Relaxed structures: TiTaAl6

In TiTaAl6, one Ta atom in 4 was replaced by Nb, Hf or W. All runs used one cell of 32 atoms, in which the atoms and the lattice relaxed.

Nb substituting for Ta in TiTaAl6 (P4/mmm), 1 in 4, relaxed in r2SCAN (VASP):
{"group": "I4/mmm", "cell": {"a": 7.646, "c": 17.123}, "sites": [["Al", "4d", 0, 0.5, 0.25], ["Al", "4e", 0, 0, 0.2498], ["Al", "8h", 0.2497, 0.2497, 0], ["Al", "16n", 0, 0.2499, 0.3745], ["Al", "16n", 0, 0.2503, 0.1257], ["Nb", "2a", 0, 0, 0], ["Ta", "2b", 0, 0, 0.5], ["Ta", "4c", 0, 0.5, 0], ["Ti", "8f", 0.25, 0.25, 0.25]]}

Nb substituting for Ta in TiTaAl6 (P4/mmm), 1 in 4, relaxed in PBEsol (VASP):
{"group": "I4/mmm", "cell": {"a": 7.637, "c": 17.115}, "sites": [["Al", "4d", 0, 0.5, 0.25], ["Al", "4e", 0, 0, 0.2499], ["Al", "8h", 0.2496, 0.2496, 0], ["Al", "16n", 0, 0.2499, 0.3743], ["Al", "16n", 0, 0.2503, 0.1258], ["Nb", "2a", 0, 0, 0], ["Ta", "2b", 0, 0, 0.5], ["Ta", "4c", 0, 0.5, 0], ["Ti", "8f", 0.25, 0.25, 0.25]]}

Hf substituting for Ta in TiTaAl6 (P4/mmm), 1 in 4, relaxed in r2SCAN (VASP):
{"group": "I4/mmm", "cell": {"a": 7.67, "c": 17.182}, "sites": [["Al", "4d", 0, 0.5, 0.25], ["Al", "4e", 0, 0, 0.2488], ["Al", "8h", 0.2475, 0.2475, 0.5], ["Al", "16n", 0, 0.2491, 0.3741], ["Al", "16n", 0, 0.252, 0.1262], ["Hf", "2a", 0, 0, 0], ["Ta", "2b", 0, 0, 0.5], ["Ta", "4c", 0, 0.5, 0], ["Ti", "8f", 0.25, 0.25, 0.25]]}

Hf substituting for Ta in TiTaAl6 (P4/mmm), 1 in 4, relaxed in PBEsol (VASP):
{"group": "I4/mmm", "cell": {"a": 7.661, "c": 17.175}, "sites": [["Al", "4d", 0, 0.5, 0.25], ["Al", "4e", 0, 0, 0.249], ["Al", "8h", 0.2476, 0.2476, 0.5], ["Al", "16n", 0, 0.2492, 0.374], ["Al", "16n", 0, 0.2519, 0.1264], ["Hf", "2a", 0, 0, 0], ["Ta", "2b", 0, 0, 0.5], ["Ta", "4c", 0, 0.5, 0], ["Ti", "8f", 0.25, 0.25, 0.25]]}

W substituting for Ta in TiTaAl6 (P4/mmm), 1 in 4, relaxed in r2SCAN (VASP):
{"group": "I4/mmm", "cell": {"a": 7.63, "c": 17.032}, "sites": [["Al", "4d", 0, 0.5, 0.25], ["Al", "4e", 0, 0, 0.2503], ["Al", "8h", 0.2483, 0.2483, 0], ["Al", "16n", 0, 0.2493, 0.1254], ["Al", "16n", 0, 0.2503, 0.3746], ["Ta", "2b", 0, 0, 0.5], ["Ta", "4c", 0, 0.5, 0], ["Ti", "8f", 0.25, 0.25, 0.25], ["W", "2a", 0, 0, 0]]}

W substituting for Ta in TiTaAl6 (P4/mmm), 1 in 4, relaxed in PBEsol (VASP):
{"group": "I4/mmm", "cell": {"a": 7.622, "c": 17.029}, "sites": [["Al", "4d", 0, 0.5, 0.25], ["Al", "4e", 0, 0, 0.2503], ["Al", "8h", 0.2483, 0.2483, 0], ["Al", "16n", 0, 0.2493, 0.1256], ["Al", "16n", 0, 0.2503, 0.3745], ["Ta", "2b", 0, 0, 0.5], ["Ta", "4c", 0, 0.5, 0], ["Ti", "8f", 0.25, 0.25, 0.25], ["W", "2a", 0, 0, 0]]}
